Relaxed structures: ScTi2FeO6

In ScTi2FeO6, every Fe atom was replaced by Cr or Ni. Each began in the structure of ScTi2FeO6, and the atoms and the lattice relaxed within its symmetry.

ScTi2CrO6 (R3), spin-polarized, unstable to distortion according to a learned potential, relaxed in PBEsol (VASP) (doubtful):
{"group": "R3", "cell": {"a": 5.081, "c": 13.886}, "sites": [["Cr", "3a", 0, 0, 0.5145], ["O", "9b", 0.0218, 0.6713, 0.7757], ["O", "9b", 0.043, 0.3583, 0.2733], ["Sc", "3a", 0, 0, 0.0022], ["Ti", "3a", 0, 0, 0.2033], ["Ti", "3a", 0, 0, 0.7089]]}

ScTi2NiO6 (R3), spin-polarized, relaxed in PBEsol (VASP):
{"group": "R3", "cell": {"a": 5.109, "c": 13.813}, "sites": [["Ni", "3a", 0, 0, 0.4944], ["O", "9b", 0.0117, 0.3763, 0.0576], ["O", "9b", 0.0145, 0.6346, 0.5586], ["Sc", "3a", 0, 0, 0.001], ["Ti", "3a", 0, 0, 0.289], ["Ti", "3a", 0, 0, 0.7912]]}
